Relaxed structures from a DFT study of interstitial P in Y3Al5O12 (Ia-3d)

They can include metastable forms and reference structures, such as a clean host or a free molecule. Learned potentials proposed many of the starting structures, and made any amorphous part.

A periodic cell (Al20O48PY12, charge -3), relaxed in r2SCAN:
81
Lattice="6.0052 6.0052 -6.0052 6.0052 6.0052 6.0052 6.0052 -6.0052 -6.0052" pbc="T T T"
P 11.186 1.054 -10.442
Al 10.43 -0.24 -8.849
O 13.267 2.455 -8.594
O 9.258 1.166 -8.247
O 11.586 -0.349 -7.503
Al 12.001 3.039 -7.513
O 8.429 3.411 -7.207
O 6.808 -4.101 -6.487
O 7.755 -0.373 -6.546
O 12.614 4.288 -6.392
O 11.397 1.914 -6.3
Al 9.054 -1.442 -6.018
Y 8.979 1.544 -5.972
Al 9.053 4.53 -6.004
Y 15.022 4.572 -6.01
Al 12.032 0.117 -5.896
O 6.563 1.855 -5.664
O 7.8 5.618 -5.439
O 13.818 6.423 -5.402
O 10.218 -0.322 -5.346
O 8.503 -2.586 -4.797
O 14.375 2.653 -4.814
O 9.677 3.419 -4.794
Y 6.261 -2.692 -4.52
Y 11.998 3.106 -4.504
Al 5.95 3.169 -4.461
O 6.388 -0.431 -4.206
O 12.392 0.697 -4.184
O 11.6 5.481 -4.24
O 8.784 1.146 -3.634
O 15.152 4.764 -3.602
O 9.331 7.245 -3.636
O 4.715 2.282 -3.432
O 7.401 3.171 -3.421
O 5.635 4.555 -3.401
O 13.163 8.41 -3.316
Al 2.993 -2.964 -2.968
Y 10.521 -0.061 -3.042
Y 4.507 0.069 -3.004
Al 7.547 0.1 -2.975
Al 9.081 2.956 -2.964
Al 14.98 3.014 -3.029
Y 7.312 6.031 -2.996
Al 10.435 6.025 -3.02
Y 13.478 6.066 -3.016
Al 9.021 9.009 -2.982
O 4.809 -2.334 -2.651
O 10.834 2.455 -2.638
O 13.182 3.661 -2.649
O 8.582 -1.236 -2.447
O 2.629 1.284 -2.378
O 9.307 4.819 -2.423
O 6.399 0.665 -1.778
O 11.582 6.608 -1.796
Y 6.043 3.151 -1.622
Al 12.017 3.062 -1.499
Y 11.982 8.972 -1.51
O 3.626 3.459 -1.255
O 8.522 2.638 -1.19
O 9.615 8.647 -1.227
O 10.122 0.344 -0.906
O 4.23 -0.315 -0.615
O 7.788 6.443 -0.563
O 11.386 4.27 -0.367
Al 6.038 0.083 -0.024
Y 3.012 1.537 -0.016
Y 8.963 4.543 -0.016
Al 11.98 6.096 -0.001
Al 9.014 7.545 0.002
Al 9.157 1.524 0.088
O 11.351 10.215 0.158
O 5.404 1.852 0.332
O 6.623 4.285 0.415
O 10.213 6.398 0.589
O 9.208 2.846 1.256
Al 6.034 3.026 1.481
O 8.653 4.894 2.473
O 4.79 3.606 2.62
Al 7.528 6.093 3.003
O 6.422 5.407 4.154
Al 6.06 5.955 5.846

A periodic cell (Al20O48PY12, charge -1), relaxed in r2SCAN:
81
Lattice="6.0052 6.0052 -6.0052 6.0052 6.0052 6.0052 6.0052 -6.0052 -6.0052" pbc="T T T"
O 11.816 0.122 -10.281
Al 9.016 -2.981 -8.98
Al 10.437 0.039 -8.93
Al 8.939 3.071 -8.901
O 13.244 2.373 -8.632
O 9.207 1.154 -8.109
Al 11.995 2.999 -7.521
O 8.408 3.404 -7.162
O 7.753 -0.457 -6.502
O 6.745 -4.22 -6.369
O 11.409 1.805 -6.364
O 12.622 4.202 -6.371
Al 9.083 -1.492 -6.017
Al 12.011 0.03 -5.999
Al 9.092 4.502 -5.987
Y 15.025 4.502 -5.981
Al 12.036 6.006 -5.991
Y 8.961 1.5 -5.938
O 6.622 1.798 -5.627
O 10.242 -0.34 -5.395
O 7.885 5.622 -5.445
O 13.785 6.33 -5.425
O 8.578 -2.642 -4.779
O 14.416 2.631 -4.763
O 9.658 3.373 -4.757
P 4.587 -4.447 -4.485
Y 6.378 -2.634 -4.486
Al 6.018 3.027 -4.495
Y 12.027 3.009 -4.483
O 6.372 -0.437 -4.187
O 12.39 0.642 -4.211
O 11.642 5.397 -4.205
O 8.673 1.228 -3.574
O 9.403 7.21 -3.579
O 15.352 4.773 -3.541
O 4.812 2.425 -3.359
O 7.249 3.596 -3.36
O 13.153 8.383 -3.256
Y 4.495 0.034 -2.971
Y 10.516 -0.047 -3.029
Al 9.045 2.996 -2.968
Y 7.531 5.989 -2.976
Al 10.522 5.99 -2.985
Y 13.508 6.007 -2.982
Al 9.055 8.985 -2.966
Al 7.523 0.07 -2.949
O 4.798 -2.267 -2.601
O 10.821 2.397 -2.605
O 13.216 3.61 -2.596
O 8.559 -1.26 -2.466
O 2.658 1.265 -2.375
O 9.394 4.782 -2.379
O 6.387 0.649 -1.752
O 5.628 5.441 -1.752
O 11.634 6.59 -1.758
Y 6.029 3.018 -1.481
Y 11.987 8.977 -1.48
Al 12.013 2.981 -1.445
O 8.447 2.617 -1.215
O 3.659 3.378 -1.209
O 9.603 8.63 -1.201
O 10.171 0.197 -0.857
O 4.273 -0.352 -0.587
O 7.793 6.385 -0.585
O 11.384 4.23 -0.334
Al 0.087 -0.076 -0.078
Al 9.05 1.427 -0.028
Y 3.043 1.488 0.01
Y 8.999 4.52 0.017
Al 11.992 6.046 0.005
Al 9 7.513 0.023
O 11.399 10.154 0.304
O 5.436 1.804 0.399
O 6.6 4.241 0.398
O 10.219 6.394 0.619
O 9.094 2.789 1.297
Al 6.038 3.008 1.537
O 8.635 4.872 2.477
O 4.805 3.616 2.666
Al 7.516 6.081 3.021
O 6.416 5.393 4.193

A periodic cell (Al20O48PY12, charge +1), relaxed in r2SCAN:
81
Lattice="6.0052 6.0052 -6.0052 6.0052 6.0052 6.0052 6.0052 -6.0052 -6.0052" pbc="T T T"
O 11.472 0.251 -10.411
P 11.06 1.8 -9.946
Al 8.895 3.03 -8.879
Al 10.377 -0.014 -8.784
O 13.289 2.446 -8.697
O 9.091 1.107 -8.138
Al 11.991 2.993 -7.584
O 8.357 3.418 -7.175
O 7.715 -0.546 -6.414
O 11.413 1.797 -6.418
O 12.591 4.207 -6.421
O 6.685 -4.17 -6.343
Al 9.157 -1.485 -6.06
Al 12.027 0.036 -6.014
Al 9.013 4.516 -5.974
Y 15.015 4.479 -6.004
Al 11.99 5.985 -6.003
Y 8.938 1.502 -5.932
O 6.615 1.805 -5.658
O 10.259 -0.309 -5.411
O 7.789 5.648 -5.392
O 13.769 6.313 -5.41
O 8.758 -2.644 -4.8
O 14.395 2.645 -4.8
O 9.612 3.378 -4.778
Y 6.645 -2.404 -4.643
Al 5.996 3.023 -4.52
Y 11.997 2.999 -4.539
O 6.355 -0.331 -4.165
O 12.391 0.633 -4.244
O 11.595 5.377 -4.23
O 8.656 1.262 -3.558
O 15.343 4.795 -3.571
O 9.379 7.196 -3.584
O 4.787 2.415 -3.397
O 7.219 3.61 -3.375
O 13.217 8.411 -3.384
Y 4.486 0.02 -2.976
Y 10.515 0.004 -3.03
Al 9.025 3.023 -2.99
Al 15 3.002 -3.018
Y 13.451 5.934 -3.021
Y 7.506 5.981 -3.011
Al 10.493 5.982 -2.997
Al 9.105 8.977 -2.965
Al 7.519 0.109 -2.916
O 4.728 -2.299 -2.64
O 10.791 2.408 -2.625
O 13.196 3.594 -2.627
O 8.609 -1.204 -2.457
O 2.636 1.211 -2.424
O 9.347 4.79 -2.383
O 5.65 5.381 -1.765
O 11.632 6.594 -1.788
O 6.361 0.656 -1.733
Y 5.999 3.005 -1.503
Al 11.982 2.999 -1.476
Y 12.017 8.989 -1.511
O 3.646 3.368 -1.266
O 8.412 2.66 -1.163
O 9.621 8.631 -1.21
O 10.214 0.365 -0.677
O 4.208 -0.365 -0.603
O 7.801 6.368 -0.626
O 11.318 4.23 -0.343
Al 8.94 1.412 -0.073
Y 3.037 1.482 -0.028
Y 8.982 4.522 0.022
Al 11.948 6.094 -0.016
Al 8.986 7.515 -0.003
O 11.405 10.181 0.284
O 5.396 1.789 0.387
O 6.599 4.23 0.372
O 10.192 6.39 0.604
O 9.558 2.302 1.371
Al 5.999 3.014 1.5
O 8.618 4.755 2.358
O 4.833 3.632 2.679
Al 7.516 6.017 2.95
O 6.4 5.419 4.165
Al 6.051 5.963 5.873

A periodic cell (Al20O48PY12, charge +3), relaxed in r2SCAN:
81
Lattice="6.0052 6.0052 -6.0052 6.0052 6.0052 6.0052 6.0052 -6.0052 -6.0052" pbc="T T T"
O 11.385 0.412 -10.146
O 13.34 2.49 -8.659
P 10.982 0.957 -8.63
O 9.456 1.212 -8.445
O 11.34 -0.529 -8.039
Al 12.005 2.949 -7.547
O 8.434 3.382 -7.213
O 7.836 -0.335 -6.651
O 12.56 4.223 -6.416
O 6.552 -4.194 -6.286
O 11.388 1.787 -6.294
Al 9.05 -1.469 -6.054
Y 14.808 4.491 -6.112
Al 8.997 4.547 -5.99
Al 11.981 6.019 -5.99
Y 9.019 1.522 -5.915
Al 12.038 0.047 -5.814
O 6.687 1.76 -5.689
O 10.248 -0.343 -5.392
O 5.486 4.243 -5.417
O 7.764 5.696 -5.361
O 13.765 6.419 -5.442
O 8.45 -2.58 -4.813
O 14.328 2.587 -4.809
O 9.575 3.429 -4.75
Y 6.103 -2.806 -4.493
Al 6.267 2.88 -4.498
Y 11.972 3.057 -4.484
O 6.385 -0.545 -4.236
O 11.675 5.402 -4.214
O 12.369 0.639 -4.131
O 15.165 4.705 -3.761
Al 4.852 4.673 -3.735
O 8.586 1.291 -3.602
O 9.437 7.251 -3.614
O 4.861 2.781 -3.402
O 13.259 8.437 -3.359
O 7.237 3.723 -3.296
Y 4.497 -0.035 -2.986
Al 7.5 0.04 -3.002
Y 10.491 0.042 -2.955
Al 14.857 2.977 -3.001
Al 9.043 3.052 -2.952
Al 10.572 6.037 -3.004
Y 13.542 6.015 -3.024
Y 7.667 6.09 -2.974
O 4.79 -2.278 -2.633
O 10.767 2.399 -2.602
O 13.167 3.587 -2.595
O 8.638 -1.16 -2.417
O 2.672 1.229 -2.401
O 9.42 4.85 -2.366
O 6.335 0.663 -1.816
O 11.681 6.654 -1.797
Al 11.966 3.003 -1.464
Y 12.014 9.012 -1.506
Y 6.067 2.909 -1.424
O 3.614 3.383 -1.26
O 8.433 2.653 -1.182
O 9.652 8.671 -1.203
O 4.2 -0.324 -0.584
O 10.227 0.313 -0.569
O 7.738 6.376 -0.624
O 11.407 4.264 -0.367
Al 12.035 0.035 -0.073
Al 9.044 1.504 0.036
Y 3.025 1.552 0.004
Y 9.037 4.521 0.011
Al 12.027 6.018 -0.047
Al 9 7.517 -0.013
O 6.572 4.257 0.331
O 5.403 1.809 0.409
O 10.235 6.42 0.613
O 9.654 2.653 1.249
Al 6.02 3.039 1.521
O 8.61 4.835 2.373
O 4.824 3.658 2.655
Al 3.062 3.062 2.981
Al 8.981 3.129 2.982
Al 7.51 6.033 3.042
O 6.391 5.393 4.253

A periodic cell (Al20O48PY12, charge +5), relaxed in r2SCAN:
81
Lattice="6.0052 6.0052 -6.0052 6.0052 6.0052 6.0052 6.0052 -6.0052 -6.0052" pbc="T T T"
O 11.484 0.938 -9.423
O 13.327 2.438 -8.711
O 10.739 3.119 -8.472
Al 10.23 -0.917 -8.335
P 10.94 1.619 -8.157
Al 12.725 3.912 -8.057
O 9.561 0.853 -8.027
O 9.536 -2.279 -7.353
O 8.38 3.333 -7.274
O 11.508 1.568 -6.743
O 6.568 -4.241 -6.412
O 7.663 -0.355 -6.438
O 12.624 4.314 -6.403
Al 9.017 4.518 -6.083
Y 15.085 4.527 -5.972
Al 8.934 -1.435 -5.909
Y 8.771 1.524 -5.846
O 6.502 1.762 -5.577
O 7.763 5.672 -5.458
O 10.216 -0.322 -5.417
O 13.797 6.433 -5.429
O 14.384 2.595 -4.861
O 9.653 3.372 -4.877
O 8.417 -2.665 -4.818
Y 12 3.015 -4.665
Y 6.017 -3.059 -4.615
Al 6.002 3.075 -4.485
O 12.373 0.655 -4.319
O 11.632 5.413 -4.304
O 15.278 4.767 -3.711
O 9.376 7.177 -3.676
O 6.275 -1.051 -3.554
O 8.632 1.219 -3.623
O 7.303 3.594 -3.419
O 13.223 8.392 -3.366
O 4.768 2.557 -3.315
Y 13.459 6.035 -3.189
Y 10.515 0.002 -3.088
Al 14.85 3 -3.116
Al 10.51 5.985 -3.089
Al 9.089 8.913 -3.059
Y 4.487 0.306 -3.05
Al 9.087 3.031 -3.03
Y 7.555 5.939 -3.002
Al 7.521 0.111 -2.934
O 10.811 2.354 -2.731
O 13.142 3.655 -2.739
O 2.568 1.328 -2.391
O 9.434 4.776 -2.421
O 8.501 -1.229 -2.306
O 11.644 6.648 -1.907
O 6.38 0.725 -1.775
O 5.807 5.136 -1.69
Al 11.979 3.005 -1.589
Y 11.959 9 -1.514
Y 6.264 2.932 -1.444
O 8.52 2.63 -1.228
O 9.655 8.65 -1.244
O 4.202 -0.346 -0.729
O 10.297 0.387 -0.565
O 7.852 6.31 -0.64
O 11.418 4.222 -0.386
Al 11.906 6.053 -0.232
Al 9.017 7.501 -0.07
Al 5.971 0.052 -0.018
Y 3.006 1.517 -0.031
Al 9.066 1.513 0.03
Y 9.079 4.509 -0.033
Al 6.114 5.856 0.035
O 5.332 1.823 0.343
O 11.469 10.299 0.361
O 6.73 4.163 0.472
O 10.282 6.392 0.583
O 9.584 2.653 1.302
Al 5.97 2.981 1.509
O 8.741 4.941 2.398
O 4.767 3.625 2.62
Al 8.795 3.245 2.909
Al 7.507 6.103 2.91
O 6.399 5.369 4.062
Al 6.087 5.945 5.732

A periodic cell (Al20O48PY12, charge -2, atomic moments summing to 0.8 μB), relaxed in r2SCAN:
81
Lattice="6.0052 6.0052 -6.0052 6.0052 6.0052 6.0052 6.0052 -6.0052 -6.0052" pbc="T T T"
P 11.21 0.925 -10.376
Al 9.031 3.022 -8.967
Al 10.4 -0.23 -8.747
O 13.276 2.45 -8.581
O 9.268 1.155 -8.2
Al 12.014 3.02 -7.497
O 8.437 3.407 -7.217
O 6.739 -4.142 -6.489
O 7.754 -0.361 -6.527
O 12.61 4.267 -6.373
O 11.408 1.857 -6.321
Al 9.028 -1.45 -5.981
Al 5.991 0.102 -5.979
Al 9.046 4.533 -6.014
Y 15.046 4.552 -6.007
Al 12.033 0.074 -5.896
Y 8.966 1.549 -5.947
O 6.581 1.896 -5.607
O 7.782 5.624 -5.477
O 13.822 6.401 -5.398
O 10.205 -0.323 -5.325
O 8.463 -2.597 -4.772
O 14.394 2.656 -4.803
O 9.652 3.425 -4.787
Y 6.22 -2.736 -4.496
Y 11.999 3.079 -4.495
Al 5.959 3.27 -4.467
O 6.392 -0.462 -4.19
O 12.399 0.692 -4.197
O 11.614 5.468 -4.223
O 5.672 4.863 -3.669
O 8.725 1.199 -3.598
O 9.343 7.226 -3.638
O 15.166 4.759 -3.526
O 4.764 2.406 -3.38
O 7.36 3.374 -3.322
O 13.228 8.41 -3.349
Y 10.517 -0.035 -3.039
Y 4.519 0.088 -2.995
Al 7.545 0.078 -2.959
Al 9.059 2.985 -2.95
Al 14.974 3.015 -3.001
Y 7.39 5.99 -2.956
Al 10.465 6.032 -3
Y 13.477 6.052 -3.002
Al 9.022 8.999 -2.97
O 4.824 -2.347 -2.634
O 10.808 2.454 -2.638
O 13.176 3.642 -2.641
O 8.609 -1.226 -2.422
O 2.645 1.266 -2.397
O 9.361 4.822 -2.375
O 6.396 0.655 -1.765
O 11.609 6.63 -1.777
Y 6.034 3.085 -1.533
Al 11.995 3.061 -1.502
O 5.595 5.458 -1.48
Y 12.011 8.963 -1.515
O 8.466 2.654 -1.158
O 3.599 3.433 -1.206
O 9.609 8.626 -1.225
O 10.144 0.394 -0.892
O 4.234 -0.314 -0.607
O 7.794 6.41 -0.559
O 11.402 4.272 -0.353
Al 6.029 0.053 -0.004
Y 2.991 1.524 0.007
Y 8.997 4.532 0.022
Al 9.012 7.536 0.008
Al 9.103 1.507 0.053
O 11.33 10.223 0.081
O 5.42 1.838 0.351
O 6.655 4.261 0.462
O 10.226 6.413 0.62
O 9.447 2.766 1.258
Al 6.033 3.013 1.509
O 8.684 4.86 2.436
O 4.791 3.589 2.632
Al 7.546 6.067 2.97
O 6.424 5.401 4.114
Al 6.056 5.994 5.787

A periodic cell (Al20O48PY12, atomic moments summing to 0.7 μB), relaxed in r2SCAN:
81
Lattice="6.0052 6.0052 -6.0052 6.0052 6.0052 6.0052 6.0052 -6.0052 -6.0052" pbc="T T T"
O 11.784 0.161 -10.219
Al 9 -3.006 -8.979
Al 10.445 -0.071 -8.911
Al 8.929 3.091 -8.909
O 13.245 2.382 -8.638
O 9.299 1.166 -8.186
Al 11.996 2.993 -7.521
O 8.407 3.398 -7.169
O 7.776 -0.427 -6.534
O 11.413 1.797 -6.367
O 12.613 4.199 -6.377
O 6.698 -4.22 -6.33
Al 6.111 5.921 -6.069
Al 9.087 -1.483 -6.017
Al 12.017 0.021 -5.984
Y 8.986 1.504 -5.954
Al 9.074 4.503 -5.984
Y 15.025 4.497 -5.978
Al 12.014 5.991 -5.994
O 6.625 1.804 -5.632
O 10.248 -0.339 -5.382
O 7.867 5.628 -5.427
O 13.758 6.32 -5.413
O 8.579 -2.623 -4.771
O 14.406 2.629 -4.767
O 9.649 3.374 -4.763
P 4.572 -4.462 -4.476
Y 6.392 -2.624 -4.49
Al 6.016 3.024 -4.496
Y 12.02 3.006 -4.482
O 6.39 -0.438 -4.193
O 12.39 0.636 -4.206
O 11.641 5.391 -4.203
O 8.673 1.233 -3.583
O 15.336 4.743 -3.553
O 9.405 7.216 -3.577
O 4.806 2.416 -3.362
O 7.242 3.611 -3.368
O 13.185 8.391 -3.279
Y 4.499 0.034 -2.982
Y 10.521 -0.022 -3.011
Al 9.034 3.004 -2.984
Y 7.551 5.995 -2.955
Al 10.525 5.994 -2.987
Y 13.507 6.005 -2.985
Al 9.067 8.993 -2.96
Al 7.531 0.071 -2.948
O 4.794 -2.324 -2.643
O 10.809 2.398 -2.601
O 13.213 3.598 -2.591
O 8.595 -1.234 -2.427
O 2.649 1.247 -2.367
O 9.397 4.786 -2.374
O 6.385 0.638 -1.753
O 11.644 6.599 -1.766
O 5.64 5.403 -1.733
Y 6.022 3.016 -1.482
Y 11.993 8.982 -1.482
Al 12.007 2.981 -1.448
O 8.405 2.633 -1.233
O 3.647 3.377 -1.209
O 9.61 8.637 -1.194
O 10.184 0.303 -0.763
O 4.258 -0.361 -0.599
O 7.795 6.389 -0.589
O 11.392 4.228 -0.331
Al 8.933 1.44 -0.053
Y 3.046 1.492 0.019
Y 9.005 4.54 -0.006
Al 12 6.056 -0.001
Al 9.004 7.517 0.024
O 11.403 10.178 0.313
O 5.426 1.798 0.399
O 6.618 4.234 0.403
O 10.224 6.395 0.616
O 9.173 2.76 1.244
Al 6.031 3.01 1.533
O 8.636 4.852 2.46
O 4.814 3.619 2.671
Al 7.514 6.062 3.018
O 6.407 5.399 4.204

A periodic cell (Al20O48PY12, charge +2, atomic moments summing to 0.7 μB), relaxed in r2SCAN:
81
Lattice="6.0052 6.0052 -6.0052 6.0052 6.0052 6.0052 6.0052 -6.0052 -6.0052" pbc="T T T"
O 11.656 0.63 -10.237
Al 9.093 -2.72 -9.074
Al 10.526 0.085 -9.02
O 13.246 2.359 -8.641
O 9.381 1.264 -8.348
Al 12.071 2.95 -7.476
O 8.372 3.685 -7.416
O 7.81 -0.329 -6.625
O 6.608 -4.228 -6.409
O 12.598 4.268 -6.411
O 11.502 1.774 -6.228
Al 9 -1.491 -6.034
Al 6.022 -0.012 -6.02
Y 9.027 1.496 -5.984
Y 14.972 4.538 -6.043
Al 9.003 4.584 -6.026
Al 17.968 5.976 -5.976
O 6.639 1.803 -5.644
O 10.248 -0.37 -5.42
O 7.767 5.655 -5.402
O 13.762 6.42 -5.418
O 9.551 3.406 -4.866
O 8.388 -2.603 -4.808
O 14.509 2.697 -4.763
Y 6.04 -3.004 -4.532
Al 5.977 2.981 -4.491
Y 11.852 3.306 -4.524
O 6.374 -0.602 -4.238
O 11.606 5.506 -4.248
O 15.373 4.948 -3.65
O 8.652 1.208 -3.647
O 9.354 7.237 -3.643
O 7.196 3.592 -3.381
P 13.049 1.247 -3.276
O 4.728 2.393 -3.346
O 13.219 8.582 -3.341
Al 3.179 -3.09 -3.11
Y 4.541 0.004 -3.081
Al 8.974 -3.001 -3.027
Y 10.476 -0.056 -2.962
Al 7.51 0.008 -3.034
Al 8.959 3.01 -3.02
Y 7.501 6.002 -3.018
Al 10.473 6.041 -3.007
Y 13.488 6.105 -3.023
O 10.717 2.503 -2.676
O 4.865 -2.481 -2.614
O 13.25 3.733 -2.636
O 8.618 -1.215 -2.408
O 9.351 4.814 -2.438
O 6.376 0.632 -1.834
O 5.615 5.421 -1.817
O 11.627 6.611 -1.802
Y 6.023 2.965 -1.519
Al 11.997 3.004 -1.539
Y 11.798 8.901 -1.441
O 3.533 3.341 -1.267
O 8.392 2.63 -1.248
O 9.55 8.632 -1.231
O 4.202 -0.299 -0.655
O 10.204 0.351 -0.645
O 7.788 6.362 -0.558
O 11.418 4.224 -0.391
Al 5.993 0.071 -0.057
Al 8.999 1.489 -0.059
Y 9.055 4.486 -0.056
Al 6.02 5.915 -0.066
Al 8.999 7.51 0.017
Y 2.982 1.523 0.064
O 5.365 1.808 0.349
O 6.604 4.152 0.27
O 11.303 10.185 0.438
O 10.253 6.409 0.579
O 9.693 2.525 1.16
Al 5.968 3.023 1.471
O 6.595 5.914 1.953
O 8.901 4.625 2.233
O 4.738 3.591 2.606
Al 7.645 4.94 3.38
O 8.367 6.799 3.528
O 6.221 5.18 4.345

A periodic cell (Al20O48PY12, charge +4, atomic moments summing to 0.7 μB), relaxed in r2SCAN:
81
Lattice="6.0052 6.0052 -6.0052 6.0052 6.0052 6.0052 6.0052 -6.0052 -6.0052" pbc="T T T"
O 11.412 0.515 -9.951
O 13.286 2.447 -8.672
P 10.965 0.945 -8.401
O 9.46 1.231 -8.359
O 11.38 -0.516 -7.901
Al 12.067 3.097 -7.57
O 8.413 3.386 -7.216
O 7.815 -0.341 -6.64
O 11.345 1.692 -6.629
O 12.579 4.226 -6.365
O 6.561 -4.2 -6.304
Y 14.859 4.508 -6.081
Al 9.037 -1.471 -6.04
Al 9.007 4.538 -6
Al 11.982 6.024 -5.975
Y 8.936 1.52 -5.902
O 6.653 1.778 -5.682
O 10.238 -0.319 -5.395
O 5.482 4.315 -5.388
O 7.767 5.691 -5.378
O 13.771 6.418 -5.442
O 8.439 -2.59 -4.804
O 14.342 2.606 -4.808
O 9.613 3.397 -4.777
Y 6.077 -2.839 -4.527
Al 6.247 2.914 -4.498
Y 12.001 3.049 -4.467
O 6.373 -0.561 -4.237
O 12.354 0.668 -4.207
O 11.681 5.395 -4.208
Al 4.877 4.732 -3.692
O 15.19 4.74 -3.721
O 8.572 1.289 -3.601
O 9.437 7.247 -3.61
O 4.863 2.817 -3.388
O 13.255 8.42 -3.353
O 7.237 3.743 -3.302
Y 4.487 -0.035 -3.004
Al 7.489 0.03 -3.007
Y 10.477 0.029 -2.98
Al 9.059 3.043 -2.957
Al 14.878 2.996 -2.993
Al 10.579 6.034 -3.001
Y 13.536 6.023 -3.027
Y 7.689 6.072 -2.992
O 4.794 -2.325 -2.648
O 10.781 2.379 -2.619
O 13.164 3.591 -2.614
O 8.619 -1.176 -2.408
O 2.669 1.238 -2.42
O 9.436 4.832 -2.382
O 6.328 0.639 -1.813
O 11.678 6.66 -1.792
Al 11.968 3.001 -1.477
Y 12.005 9.007 -1.523
Y 6.098 2.871 -1.423
O 8.445 2.641 -1.194
O 3.613 3.391 -1.249
O 9.635 8.676 -1.207
O 4.21 -0.34 -0.597
O 7.743 6.366 -0.624
O 10.254 0.326 -0.542
O 11.397 4.255 -0.379
Y 3.034 1.549 -0.003
Al 9.05 1.505 0.041
Y 9.042 4.516 -0.002
Al 12.009 6.014 -0.044
Al 8.996 7.517 -0.013
Al 6.041 5.966 0.15
O 6.582 4.217 0.338
O 5.396 1.791 0.41
O 10.231 6.421 0.616
O 9.637 2.655 1.257
Al 6.013 3.013 1.524
O 8.606 4.84 2.364
O 4.815 3.653 2.645
Al 3.055 3.051 2.977
Al 8.961 3.136 2.976
Al 7.502 6.058 2.99
O 6.385 5.403 4.199
Al 6.063 6.038 5.871

A periodic cell (Al20O48PY12, charge +1), relaxed in r2SCAN:
81
Lattice="6.0052 6.0052 -6.0052 6.0052 6.0052 6.0052 6.0052 -6.0052 -6.0052" pbc="T T T"
O 11.759 0.206 -10.19
Al 10.497 -0.056 -8.952
O 13.186 2.455 -8.633
O 9.388 1.202 -8.441
Al 11.967 3.031 -7.487
O 8.368 3.289 -7.219
O 7.799 -0.401 -6.643
O 11.351 1.81 -6.363
O 12.596 4.211 -6.36
O 6.598 -4.234 -6.347
Al 9.027 4.441 -6.065
Y 14.976 4.517 -6.059
Al 9.003 -1.536 -6.032
Al 11.961 -0.009 -5.951
Y 9.052 1.463 -6.017
Al 12.001 5.995 -5.999
O 6.402 1.585 -5.763
O 7.684 5.421 -5.465
O 10.192 -0.405 -5.374
O 13.792 6.367 -5.387
O 8.389 -2.666 -4.822
O 14.387 2.655 -4.794
O 9.575 3.404 -4.766
Al 6.467 4.374 -4.552
Y 6.005 -2.949 -4.491
Y 12.004 3.01 -4.494
O 6.369 -0.718 -4.25
P 6.211 2.149 -4.255
O 12.342 0.634 -4.239
O 11.639 5.387 -4.249
O 8.698 1.28 -3.654
O 15.392 4.751 -3.595
O 9.36 7.223 -3.649
O 4.715 2.302 -3.462
O 13.21 8.389 -3.387
Al 7.434 0.137 -3.067
Al 10.531 6.026 -3.052
Al 8.987 -2.942 -3.035
Y 4.487 -0.058 -2.982
Y 10.46 0.008 -3.047
Al 14.964 2.994 -3.019
O 7.337 4.076 -3.021
Y 13.514 5.996 -3.032
Al 14.987 8.976 -3.012
Al 9.059 3.104 -2.939
Y 7.605 6.224 -2.651
O 4.752 -2.404 -2.622
O 10.794 2.417 -2.636
O 13.219 3.597 -2.622
O 8.584 -1.157 -2.453
O 2.612 1.202 -2.417
O 9.488 4.867 -2.277
O 11.664 6.587 -1.841
O 6.337 0.553 -1.726
O 5.567 5.45 -1.672
Y 6.012 3.007 -1.481
Al 12.008 2.977 -1.512
Y 11.951 8.978 -1.528
O 8.382 2.637 -1.207
O 3.617 3.32 -1.234
O 9.552 8.601 -1.241
O 10.172 0.453 -0.679
O 4.176 -0.381 -0.607
O 7.764 6.397 -0.479
O 11.385 4.148 -0.376
Al 11.904 0.092 -0.235
Al 11.963 5.849 -0.093
Y 2.986 1.467 -0.008
Al 8.966 1.511 0.003
Y 8.979 4.482 0.04
Al 9.033 7.512 0.056
O 11.292 10.352 0.126
O 5.373 1.781 0.376
O 6.593 4.204 0.389
O 10.197 6.304 0.602
O 9.636 2.595 1.226
Al 5.977 2.989 1.508
O 8.614 4.762 2.396
O 4.762 3.602 2.635
Al 7.495 6.015 2.934
O 6.352 5.446 4.122
